Relaxed structures: GaAl2P3

A uniaxial stress strained GaAl2P3 along [001]. Positive strain is tensile. The atoms and the rest of the lattice relaxed, so that the only stress is the imposed one.

GaAl2P3 (I-4m2), relaxed in SOGGA (VASP):
{"group": "I-4m2", "cell": {"a": 3.854, "c": 16.314}, "sites": [["Al", "4e", 0, 0, 0.1663], ["Ga", "2b", 0, 0, 0.5], ["P", "2c", 0, 0.5, 0.25], ["P", "4f", 0, 0.5, 0.5829]]}

GaAl2P3 (I-4m2), -1.2% uniaxial strain along [001], relaxed in r2SCAN (VASP):
{"group": "I-4m2", "cell": {"a": 3.883, "c": 16.176}, "sites": [["Al", "4e", 0, 0, 0.1665], ["Ga", "2b", 0, 0, 0.5], ["P", "2c", 0, 0.5, 0.25], ["P", "4f", 0, 0.5, 0.5835]]}

GaAl2P3 (I-4m2), -1.2% uniaxial strain along [001], relaxed in PBEsol (Quantum ESPRESSO):
{"group": "I-4m2", "cell": {"a": 3.878, "c": 16.153}, "sites": [["Al", "4e", 0, 0, 0.1665], ["Ga", "2b", 0, 0, 0.5], ["P", "2c", 0, 0.5, 0.25], ["P", "4f", 0, 0.5, 0.5832]]}

GaAl2P3 (I-4m2), -1.2% uniaxial strain along [001], relaxed in SOGGA (VASP):
{"group": "I-4m2", "cell": {"a": 3.87, "c": 16.118}, "sites": [["Al", "4e", 0, 0, 0.1664], ["Ga", "2b", 0, 0, 0.5], ["P", "2c", 0, 0.5, 0.25], ["P", "4f", 0, 0.5, 0.5829]]}

GaAl2P3 (I-4m2), +1.2% uniaxial strain along [001], relaxed in r2SCAN (VASP):
{"group": "I-4m2", "cell": {"a": 3.853, "c": 16.569}, "sites": [["Al", "4e", 0, 0, 0.1665], ["Ga", "2b", 0, 0, 0.5], ["P", "2c", 0, 0.5, 0.25], ["P", "4f", 0, 0.5, 0.5833]]}

GaAl2P3 (I-4m2), +1.2% uniaxial strain along [001], relaxed in PBEsol (Quantum ESPRESSO):
{"group": "I-4m2", "cell": {"a": 3.847, "c": 16.545}, "sites": [["Al", "4e", 0, 0, 0.1664], ["Ga", "2b", 0, 0, 0.5], ["P", "2c", 0, 0.5, 0.25], ["P", "4f", 0, 0.5, 0.5831]]}

GaAl2P3 (I-4m2), +1.2% uniaxial strain along [001], relaxed in SOGGA (VASP):
{"group": "I-4m2", "cell": {"a": 3.838, "c": 16.509}, "sites": [["Al", "4e", 0, 0, 0.1663], ["Ga", "2b", 0, 0, 0.5], ["P", "2c", 0, 0.5, 0.25], ["P", "4f", 0, 0.5, 0.5828]]}

GaAl2P3 (I-4m2), +2.4% uniaxial strain along [001], relaxed in r2SCAN (VASP):
{"group": "I-4m2", "cell": {"a": 3.839, "c": 16.765}, "sites": [["Al", "4e", 0, 0, 0.1664], ["Ga", "2b", 0, 0, 0.5], ["P", "2c", 0, 0.5, 0.25], ["P", "4f", 0, 0.5, 0.5833]]}

GaAl2P3 (I-4m2), +2.4% uniaxial strain along [001], relaxed in PBEsol (Quantum ESPRESSO):
{"group": "I-4m2", "cell": {"a": 3.833, "c": 16.741}, "sites": [["Al", "4e", 0, 0, 0.1664], ["Ga", "2b", 0, 0, 0.5], ["P", "2c", 0, 0.5, 0.25], ["P", "4f", 0, 0.5, 0.583]]}

GaAl2P3 (I-4m2), +2.4% uniaxial strain along [001], relaxed in SOGGA (VASP):
{"group": "I-4m2", "cell": {"a": 3.824, "c": 16.705}, "sites": [["Al", "4e", 0, 0, 0.1663], ["Ga", "2b", 0, 0, 0.5], ["P", "2c", 0, 0.5, 0.25], ["P", "4f", 0, 0.5, 0.5827]]}

GaAl2P3 (I-4m2), +2.4% uniaxial strain along [001], other dimensions held, relaxed in r2SCAN (VASP):
{"group": "I-4m2", "cell": {"a": 3.867, "c": 16.765}, "sites": [["Al", "4e", 0, 0, 0.1665], ["Ga", "2b", 0, 0, 0.5], ["P", "2c", 0, 0.5, 0.25], ["P", "4f", 0, 0.5, 0.5833]]}

GaAl2P3 (I-4m2), +2.4% uniaxial strain along [001], other dimensions held, relaxed in PBEsol (Quantum ESPRESSO):
{"group": "I-4m2", "cell": {"a": 3.862, "c": 16.741}, "sites": [["Al", "4e", 0, 0, 0.1664], ["Ga", "2b", 0, 0, 0.5], ["P", "2c", 0, 0.5, 0.25], ["P", "4f", 0, 0.5, 0.5831]]}

GaAl2P3 (I-4m2), +2.4% uniaxial strain along [001], other dimensions held, relaxed in SOGGA (VASP):
{"group": "I-4m2", "cell": {"a": 3.854, "c": 16.705}, "sites": [["Al", "4e", 0, 0, 0.1663], ["Ga", "2b", 0, 0, 0.5], ["P", "2c", 0, 0.5, 0.25], ["P", "4f", 0, 0.5, 0.5828]]}
